Computed properties of ScMn3S4 (R-3m)

This crystal was built from ScS (Fm-3m) by replacing 75% of the Sc by Mn in an ordered pattern.

GPAW relaxed the cell in PBEsol, with GPAW's PBE PAW data sets, plane waves to 450 eV, Gaussian smearing of 0.1 eV. That geometry also served for r2SCAN (VASP) and N12 (VASP). A copy was also relaxed with the machine-learned potential PET-OMat-S.

Computing times, on virtual CPUs of a shared Intel Xeon server
Method | k-points | One run
PBEsol (GPAW) | 6×6×6 | 5 min on 8 CPUs
N12 (VASP) | 6×6×6 | not given
r2SCAN (VASP) | 6×6×6 | not given
HSE06 (VASP) | 4×4×4 | not given
PET-OMat-S | n/a | under 1 s on 1 CPU
PBEsol+DMFT (w2dynamics) | 8×8×8 | not given
One run is the wall time to compute the 16-atom cell from scratch, at fixed geometry with those k-points, plus any analysis of its bands, orbitals and charges, which differs between methods. DMFT's k-points and times are for primitive cells, which can have fewer atoms, and one run covers its bands and all the iterations of its loop.

The relaxed crystal lies within 0.1 Å of the higher symmetry Pm-3m. In a test of crystals so near a higher symmetry, about one in twenty had stopped over 1 meV per atom short of its minimum. The formation energy's elemental references include antiferromagnetic fcc Mn and the S8 molecule. N12 is a nonseparable gradient functional of the Minnesota family, fitted to molecules and solids. The density of states is a broadened average over interpolated bands, and can be 20% or more from the value at the Fermi level itself. Bulk ScMn3S4 was computed with one antiparallel order, which can lower its symmetry. At its relaxed geometry under PBEsol, the parallel order ends about 40 meV per magnetic atom higher, and no other order was tried.

The crystal is trigonal (R-3m). Its 16-atom cell in POSCAR format:
ScMn3S4
1.0
-0.0193 5.0783 -5.0783
-5.0783 5.0783 -0.0193
5.059 5.059 0
S Mn Sc
8 6 2
Direct
0.5 0.25 0.75
0 0.75 0.75
0.5 0.25 0.25
0 0.25 0.75
0.5 0.75 0.25
0 0.25 0.25
0.5 0.75 0.75
0 0.75 0.25
0 0 0
0.5 0.5 0
0 0 0.5
0 0.5 0.5
0.5 0 0.5
0 0.5 0
0.5 0 0
0.5 0.5 0.5

At 0 K, PET-OMat-S finds no imaginary vibration at the zone centre.

Property | Method and value
Formation energy (eV/atom) | PBEsol gives −0.848, PET-OMat-S gives −0.893
Volume per atom (Å³) | PBEsol gives 16.28, PET-OMat-S gives 17.11
Bulk modulus (GPa) | PET-OMat-S gives 71
Density of states within 0.4 eV of E_F (states/eV per atom) | PBEsol gives 0.45, r2SCAN gives 0.33, N12 gives 0.51

It has no band gap in PBEsol, and the states at the Fermi level are mainly Mn d and Sc d. Dynamical mean-field theory (PBEsol+DMFT in w2dynamics; U = 6 eV and J = 0.76 eV on Mn d; a static U of 3 eV on S p) describes the paramagnet at 600 K. Such results depend on U and J, and some true Mott insulators stay metals. The paramagnet is a bad metal with frozen moments, and no quasiparticles at the Fermi level. It has unscreened d moments of up to 4.2 μB.